Relaxed structures: GaAlSb2

In GaAlSb2, one Sb atom in 16 was replaced by S or Sn. All runs used one cell of 32 atoms, in which the atoms and the lattice relaxed.

S substituting for Sb in GaAlSb2 (P-4m2), 1 in 16, relaxed in PBE (VASP):
{"group": "Fmm2", "cell": {"a": 17.443, "b": 17.65, "c": 12.412}, "sites": [["Al", "8d", 0.1138, 0, 0.3814], ["Al", "8d", 0.1273, 0, 0.8756], ["Al", "16e", 0.1253, 0.2497, 0.8732], ["Ga", "8c", 0, 0.1238, 0.6206], ["Ga", "8c", 0, 0.1255, 0.1242], ["Ga", "16e", 0.2488, 0.1239, 0.1255], ["S", "4a", 0, 0, 0.4933], ["Sb", "4a", 0, 0, 0.0002], ["Sb", "8b", 0.25, 0.25, 0.0016], ["Sb", "8c", 0, 0.2499, 0.4982], ["Sb", "8d", 0.2449, 0, 0.5002], ["Sb", "16e", 0.123, 0.1236, 0.253], ["Sb", "16e", 0.1255, 0.1235, 0.749]]}

Sn substituting for Sb in GaAlSb2 (P-4m2), 1 in 16, relaxed in PBE (VASP):
{"group": "Fmm2", "cell": {"a": 17.605, "b": 17.609, "c": 12.445}, "sites": [["Al", "8d", 0.1247, 0, 0.8746], ["Al", "8d", 0.1249, 0, 0.3756], ["Al", "16e", 0.1246, 0.2499, 0.3756], ["Ga", "8c", 0, 0.1218, 0.6222], ["Ga", "8c", 0, 0.1247, 0.1256], ["Ga", "16e", 0.2494, 0.1252, 0.6251], ["Sb", "4a", 0, 0, 0.0004], ["Sb", "8b", 0.25, 0.25, 0.5], ["Sb", "8c", 0, 0.2498, 0.5019], ["Sb", "8d", 0.2495, 0, 0.0003], ["Sb", "16e", 0.1243, 0.1254, 0.75], ["Sb", "16e", 0.1255, 0.1249, 0.2499], ["Sn", "4a", 0, 0, 0.4972]]}
